Relaxed structures: HgCN2

In HgCN2, one Hg atom in 8 was replaced by Al, Zn or Cd. All runs used one cell of 32 atoms, in which the atoms and the lattice relaxed.

HgCN2 (P21/c), relaxed in LDA (CP2K):
{"group": "P2_1/c", "cell": {"a": 5.384, "b": 6.945, "c": 6.597, "beta": 111.21}, "sites": [["C", "4e", 0.4435, 0.1347, 0.2752], ["Hg", "4e", 0.0098, 0.6182, 0.7577], ["N", "4e", 0.1897, 0.1346, 0.206], ["N", "4e", 0.3192, 0.6316, 0.1662]]}

Zn substituting for Hg in HgCN2 (P21/c), 1 in 8, relaxed in r2SCAN+rVV10 (our DFT code):
32
Lattice="2.7936 -0.0413 6.2209 -5.5364 6.9932 -0.1274 -5.3845 -6.875 -0.1007" pbc="T T T"
N -4.183 4.42 0.68
N -4.168 -2.444 1.034
N -5.016 -5.881 1.199
C -3.103 4.437 1.19
N -5.114 1.021 1.28
Hg -6.191 -4.17 1.424
C -3.033 -2.458 1.384
Hg -6.255 2.767 1.39
Hg -6.207 -0.719 1.533
C -9.336 1.106 1.457
Hg -0.694 -0.764 1.593
C -3.885 1.004 1.62
N -7.359 -2.439 1.662
N -1.83 -2.479 1.809
N -8.191 1.076 1.763
N -2.734 0.967 1.904
N 0.165 -1.095 4.091
N -5.435 -1.259 4.188
N -6.322 2.575 4.305
C -4.227 5.865 4.295
Hg -7.468 0.841 4.444
N -0.92 2.644 4.35
C -4.289 -1.07 4.452
Hg -2.078 0.931 4.531
C -5.084 -4.356 4.618
Hg -1.857 -2.617 4.659
C -5.101 2.619 4.682
N -3.011 5.858 4.669
N -3.073 -0.896 4.766
Zn -1.678 4.426 4.848
N -3.941 -4.406 4.947
N -3.957 2.719 4.992

Zn substituting for Hg in HgCN2 (P21/c), 1 in 8, relaxed in rVV10 (our DFT code):
32
Lattice="2.8039 -0.0395 6.3549 -5.5945 7.0926 -0.1105 -5.4564 -6.9848 -0.0823" pbc="T T T"
N -4.216 4.479 0.7
N -4.212 -2.506 1.061
N -5.07 -5.987 1.228
C -3.132 4.498 1.221
N -5.157 1.02 1.295
C -3.073 -2.513 1.425
Hg -6.269 -4.252 1.494
C -9.444 1.102 1.528
Hg -6.323 2.79 1.453
Hg -0.698 -0.789 1.628
Hg -6.274 -0.746 1.579
N -7.458 -2.486 1.73
C -3.926 1.002 1.668
N -1.865 -2.528 1.877
N -8.294 1.074 1.851
N -2.771 0.967 1.973
N 0.153 -1.101 4.183
N -5.524 -1.263 4.304
N -6.407 2.614 4.393
N -0.946 2.698 4.447
C -4.291 5.952 4.416
C -4.371 -1.075 4.576
Hg -7.58 0.855 4.584
C -5.174 -4.414 4.748
Hg -2.129 0.956 4.655
Hg -1.905 -2.649 4.758
C -5.186 2.658 4.807
N -3.069 5.946 4.806
N -3.146 -0.904 4.905
Zn -1.721 4.495 4.962
N -4.026 -4.465 5.088
N -4.04 2.755 5.141

Zn substituting for Hg in HgCN2 (P21/c), 1 in 8, relaxed in LDA (CP2K):
32
Lattice="2.7748 -0.031 6.1262 -5.4572 6.9075 -0.1333 -5.3674 -6.8381 -0.1018" pbc="T T T"
N -4.158 4.386 0.687
N -4.183 -2.444 0.984
N -4.952 -5.878 1.181
C -3.059 4.407 1.17
C -3.043 -2.447 1.343
N -5.012 0.988 1.29
Hg -6.191 2.7 1.334
Hg -6.136 -4.175 1.351
C -9.196 1.035 1.43
Hg -6.105 -0.744 1.537
N -7.28 -2.439 1.589
Hg -0.667 -0.778 1.609
C -3.781 0.987 1.601
N -8.047 1.015 1.749
N -1.845 -2.468 1.766
N -2.62 0.966 1.875
N 0.104 -1.146 4.001
N -5.419 -1.24 4.114
N -6.283 2.507 4.229
C -4.204 5.744 4.208
Hg -7.49 0.82 4.347
N -0.89 2.651 4.281
C -4.269 -1.044 4.376
Hg -2.097 0.975 4.432
C -5.043 -4.326 4.545
Hg -1.826 -2.566 4.59
C -5.076 2.507 4.628
N -2.994 5.776 4.576
N -3.053 -0.861 4.665
Zn -1.607 4.427 4.789
N -3.895 -4.383 4.88
N -3.933 2.57 4.971

Cd substituting for Hg in HgCN2 (P21/c), 1 in 8, relaxed in r2SCAN+rVV10 (our DFT code) (doubtful):
32
Lattice="2.7744 -0.0651 6.1822 -5.5829 7.1557 -0.1173 -5.3101 -6.9448 -0.0875" pbc="T T T"
N -4.2 4.461 0.769
N -4.148 -2.516 1.06
N -4.959 -5.949 1.192
N -5.137 1.06 1.259
C -3.144 4.482 1.313
C -3 -2.539 1.37
Hg -6.265 2.823 1.381
Hg -6.141 -4.21 1.462
Hg -0.694 -0.793 1.519
C -9.328 1.187 1.459
Hg -6.204 -0.71 1.56
C -3.907 1.026 1.603
N -1.779 -2.557 1.742
N -7.333 -2.456 1.848
N -8.178 1.148 1.761
N -2.756 0.962 1.885
N -5.428 -1.125 4.122
N 0.051 -0.958 4.086
N -0.816 2.492 4.27
N -6.27 2.736 4.255
C -4.281 -1.039 4.427
C 1.19 -0.928 4.447
Hg -7.426 1.015 4.446
Hg -1.961 0.792 4.519
C -4.946 -4.45 4.648
Hg -1.855 -2.672 4.643
C -5.038 2.833 4.558
Cd -1.973 4.375 4.611
N -3.197 6.211 4.747
N -3.069 -0.953 4.805
N -3.882 2.962 4.81
N -3.827 -4.375 5.061

Cd substituting for Hg in HgCN2 (P21/c), 1 in 8, relaxed in rVV10 (our DFT code):
32
Lattice="2.802 -0.0535 6.3439 -5.618 7.2427 -0.1153 -5.3723 -7.0518 -0.0997" pbc="T T T"
N -4.207 4.512 0.761
N -4.169 -2.576 1.052
N -4.98 -6.054 1.188
N -5.138 1.053 1.23
C -3.155 4.537 1.332
C -3.022 -2.593 1.396
Hg -6.297 2.838 1.422
Hg -6.193 -4.294 1.51
C -9.387 1.169 1.505
Hg -0.685 -0.818 1.551
Hg -6.244 -0.739 1.562
C -3.917 1.019 1.646
N -1.804 -2.605 1.815
N -8.241 1.134 1.849
N -7.414 -2.505 1.89
N -2.773 0.952 1.985
N -5.484 -1.116 4.19
N 0.052 -0.949 4.173
N -6.316 2.769 4.329
N -0.818 2.55 4.364
C -4.339 -1.037 4.535
C 1.188 -0.927 4.569
Hg -1.994 0.823 4.649
Hg -7.497 1.02 4.578
Hg -1.892 -2.699 4.743
C -5.084 2.87 4.68
Cd -1.992 4.449 4.721
C -5.014 -4.498 4.773
N -3.237 6.294 4.914
N -3.13 -0.956 4.962
N -3.928 3.003 4.967
N -3.9 -4.426 5.222

Cd substituting for Hg in HgCN2 (P21/c), 1 in 8, relaxed in LDA (CP2K):
32
Lattice="2.765 -0.0523 6.1112 -5.4666 7.0681 -0.1458 -5.2385 -6.8904 -0.1243" pbc="T T T"
N -4.151 4.389 0.722
N -4.128 -2.535 0.965
N -4.81 -5.939 1.117
N -4.96 1.019 1.16
C -2.985 -2.544 1.318
Hg -6.124 2.757 1.305
C -3.096 4.424 1.28
Hg -6.015 -4.205 1.393
C -9.081 1.111 1.394
Hg -0.658 -0.813 1.498
Hg -6.056 -0.732 1.489
C -3.749 0.992 1.552
N -1.781 -2.554 1.727
N -7.939 1.078 1.749
N -7.223 -2.452 1.784
N -2.606 0.932 1.89
N -5.38 -1.063 3.981
N -0.012 -0.938 4.002
N -6.114 2.69 4.111
N -0.73 2.491 4.164
C -4.237 -0.989 4.328
Hg -7.301 0.996 4.337
C 1.119 -0.908 4.406
Hg -1.908 0.813 4.426
C -4.9 2.781 4.469
Cd -1.921 4.348 4.52
C -4.814 -4.376 4.554
Hg -1.816 -2.628 4.564
N -3.04 -0.912 4.737
N -3.17 6.157 4.718
N -3.752 2.905 4.782
N -3.708 -4.29 5.015
